Trigonal BaPtBiO6 from first principles

BaPtBiO6 was modelled from BaPtBiO6 (P312) by rearranging the Pt and Bi atoms into a pattern of space group P-31c.

r2SCAN: meta-GGA DFT (VASP), gave the structure
SevenNet-l3i5: machine-learned potential, relaxed for itself

Computing times, on virtual CPUs of a shared AMD EPYC server
Method | k-points | One run
r2SCAN (VASP) | 7×7×3 | not given
r2SCAN (GPAW) | 7×7×3 | 60 min on 8 CPUs
TM (VASP) | 7×7×3 | not given
SevenNet-l3i5 | n/a | 1.3 s on 1 CPU
One run is the wall time to compute the 18-atom cell from scratch, at fixed geometry with those k-points, plus any analysis of its bands, orbitals and charges, which differs between methods.

The density of states is a broadened average over interpolated bands, and can be 20% or more from the value at the Fermi level itself. A review of the runs doubts the density of states, as the average over energy may be far from the value at the Fermi level itself, and can even change the other way.

Property | r2SCAN | SevenNet-l3i5
Formation energy (eV/atom) | −1.337 | −1.218
Volume per atom (Å³) | 16.50 | 17.08
Bulk modulus (GPa) | n/a | 74
Density of states within 0.4 eV of E_F (states/eV per atom) | 0.64 | n/a

It has no band gap in r2SCAN, and the states at the Fermi level are mainly O p and Pt d. The hybrid HSE06 in the program VASP has no result, as it failed a test of convergence.

At 0 K, SevenNet-l3i5 finds no imaginary vibration in a supercell of 72 atoms.

The crystal is trigonal (P-31c). Its primitive cell in extended XYZ format, in Å:
18
Lattice="5.4621 0 0 -2.7311 4.7303 0 0 0 11.4923" pbc="T T T"
O 2.031 0.229 3.997
O 2.031 0.014 9.743
O 4.354 1.826 3.997
O -0.922 1.934 9.743
O 1.809 3.039 3.997
O 1.623 3.147 9.743
O 3.653 3.039 1.75
O -1.623 3.147 7.496
O 3.431 0.229 1.75
O 3.431 0.014 7.496
O 1.109 1.826 1.75
O 0.922 1.934 7.496
Ba 0 0.121 0
Ba 0 0.121 5.746
Pt 2.731 1.698 2.873
Pt 0 3.275 8.619
Bi 2.731 1.698 8.619
Bi 0 3.275 2.873